Relaxed structures: WMoSe2Te2

A uniaxial stress strained WMoSe2Te2 along [1-100]. Positive strain is tensile. The atoms and the rest of the lattice relaxed, so that the only stress is the imposed one.

WMoSe2Te2 (P3m1), -0.8% uniaxial strain along [1-100], relaxed in rev-vdW-DF2 (VASP):
{"group": "Cm", "cell": {"a": 5.873, "b": 3.423, "c": 27.169, "beta": 90.0}, "sites": [["Mo", "2a", 0.1665, 0.5, 0.8653], ["Mo", "2a", 0.3336, 0, 0.1305], ["Se", "2a", 0.1673, 0.5, 0.6906], ["Se", "2a", 0.1676, 0.5, 0.1904], ["Se", "2a", 0.3324, 0, 0.8054], ["Se", "2a", 0.3326, 0, 0.4402], ["Te", "2a", 0.1673, 0.5, 0.561], ["Te", "2a", 0.1676, 0.5, 0.0614], ["Te", "2a", 0.3325, 0, 0.9343], ["Te", "2a", 0.3326, 0, 0.3105], ["W", "2a", 0.1667, 0.5, 0.38], ["W", "2a", 0.3332, 0, 0.6304]]}

WMoSe2Te2 (P3m1), +0.8% uniaxial strain along [1-100], relaxed in rev-vdW-DF2 (VASP):
{"group": "Cm", "cell": {"a": 5.967, "b": 3.413, "c": 27.082, "beta": 90.01}, "sites": [["Mo", "2a", 0.1677, 0.5, 0.8695], ["Mo", "2a", 0.3348, 0, 0.1347], ["Se", "2a", 0.1649, 0.5, 0.5598], ["Se", "2a", 0.1675, 0.5, 0.1946], ["Se", "2a", 0.3325, 0, 0.3096], ["Se", "2a", 0.335, 0, 0.8097], ["Te", "2a", 0.165, 0.5, 0.6893], ["Te", "2a", 0.1674, 0.5, 0.0658], ["Te", "2a", 0.3325, 0, 0.439], ["Te", "2a", 0.3352, 0, 0.9385], ["W", "2a", 0.1651, 0.5, 0.3697], ["W", "2a", 0.3324, 0, 0.62]]}

WMoSe2Te2 (P3m1), +1.6% uniaxial strain along [1-100], relaxed in rev-vdW-DF2 (VASP):
{"group": "Cm", "cell": {"a": 6.015, "b": 3.408, "c": 27.04, "beta": 90.01}, "sites": [["Mo", "2a", 0.1672, 0.5, 0.1305], ["Mo", "2a", 0.333, 0, 0.8653], ["Se", "2a", 0.1649, 0.5, 0.4401], ["Se", "2a", 0.1649, 0.5, 0.8055], ["Se", "2a", 0.3351, 0, 0.6904], ["Se", "2a", 0.3352, 0, 0.1902], ["Te", "2a", 0.1648, 0.5, 0.3108], ["Te", "2a", 0.165, 0.5, 0.9341], ["Te", "2a", 0.3349, 0, 0.5612], ["Te", "2a", 0.3352, 0, 0.0615], ["W", "2a", 0.1669, 0.5, 0.6304], ["W", "2a", 0.3329, 0, 0.38]]}

WMoSe2Te2 (P3m1), +1.6% uniaxial strain along [1-100], other dimensions held, relaxed in rev-vdW-DF2 (VASP):
{"group": "Cm", "cell": {"a": 6.015, "b": 3.418, "c": 27.137, "beta": 90.0}, "sites": [["Mo", "2a", 0.1665, 0.5, 0.8695], ["Mo", "2a", 0.3325, 0, 0.1347], ["Se", "2a", 0.1648, 0.5, 0.1943], ["Se", "2a", 0.1654, 0.5, 0.5602], ["Se", "2a", 0.3343, 0, 0.81], ["Se", "2a", 0.3356, 0, 0.3099], ["Te", "2a", 0.1647, 0.5, 0.0662], ["Te", "2a", 0.1654, 0.5, 0.689], ["Te", "2a", 0.3343, 0, 0.9382], ["Te", "2a", 0.3354, 0, 0.4386], ["W", "2a", 0.1677, 0.5, 0.3696], ["W", "2a", 0.3332, 0, 0.62]]}
